Relaxed structures: CoPdNi

The amount of Zn in CoPdNi was varied, by putting it in place of one Co atom in cells of 24 and 12 atoms. In each cell the atoms and the lattice relaxed.

Zn substituting for Co in CoPdNi (P-3m1), 12.5% Zn, spin-polarized, relaxed in PBEsol (VASP):
{"group": "P3m1", "cell": {"a": 5.192, "c": 12.421}, "sites": [["Co", "1c", "2/3", "1/3", 0.8438], ["Co", "3d", 0.0008, 0.5004, 0.1561], ["Co", "3d", 0.1658, 0.3315, 0.8433], ["Ni", "1b", "1/3", "2/3", 0.5013], ["Ni", "1b", "1/3", "2/3", 0.9994], ["Ni", "3d", 0.334, 0.167, 0.5007], ["Ni", "3d", 0.3418, 0.1709, 0.998], ["Pd", "1a", 0, 0, 0.6723], ["Pd", "1c", "2/3", "1/3", 0.3275], ["Pd", "3d", 0, 0.5, 0.6726], ["Pd", "3d", 0.1671, 0.3343, 0.3292], ["Zn", "1a", 0, 0, 0.1561]]}

Zn substituting for Co in CoPdNi (P-3m1), 25% Zn, spin-polarized, relaxed in PBEsol (VASP):
12
Lattice="2.609 0 0 -1.3045 2.2594 0 0 0 24.7971" pbc="T T T"
Zn 0 1.506 1.932
Pd 1.304 0.753 4.104
Ni 0 0 6.244
Pd 0 1.506 8.366
Co 1.304 0.753 10.478
Ni 0 0 12.41
Co 0 1.506 14.341
Pd 1.304 0.753 16.457
Ni 0 0 18.583
Pd 0 1.506 20.709
Co 1.304 0.753 22.827
Ni 0 0 24.729
